Computed properties of ScIn2N3 (Immm)

This crystal was derived from ScN (Fm-3m) by replacing 66.7% of the Sc by In in an ordered pattern.

r2SCAN: meta-GGA DFT (VASP), gave the structure
PBEsol: plane-wave DFT (VASP), relaxed for itself
PET-OMat-S: machine-learned potential, relaxed for itself

Computing times, on virtual CPUs of a shared server
Method | k-points | One run
r2SCAN (VASP) | 12×12×12 | 3 min on 16 CPUs
PBEsol (VASP) | 12×12×12 | 6 min on 2 CPUs
PET-OMat-S | n/a | under 1 s on 1 CPU
One run is the wall time to compute the 6-atom cell from scratch, at fixed geometry with those k-points, plus any analysis of its bands, orbitals and charges, which differs between methods.

Property | r2SCAN | PBEsol | PET-OMat-S
Band gap (eV) | 1.26 | 0.83 | n/a
Formation energy (eV/atom) | −0.669 | −0.558 | −0.442
Volume per atom (Å³) | 12.30 | 12.15 | 12.56
Bulk modulus (GPa) | n/a | n/a | 168
Harmonic-mean electron mass (m_e) | 0.153 | 0.133 | n/a
Harmonic-mean hole mass (m_e) | 0.45 | 0.43 | n/a

In r2SCAN the gap is indirect; the valence edge is mainly N p; the conduction edge is mainly In s and N s.

At 0 K, PET-OMat-S finds no imaginary vibration in a supercell of 24 atoms. Its r2SCAN energy of mixing from ScN and InN in the Fm-3m structure is +41 meV/atom.

Orthorhombic, Immm (No. 71), with a = 3.269 Å, b = 4.651 Å, c = 9.712 Å
N 4j (0, 1/2, 0.162), 2b (1/2, 0, 0)
In 4i (0, 0, 0.167)
Sc 2c (0, 0, 1/2)

Sc has 6 N at 2.27 to 2.33 Å; In has 6 N at 2.30 to 2.33 Å.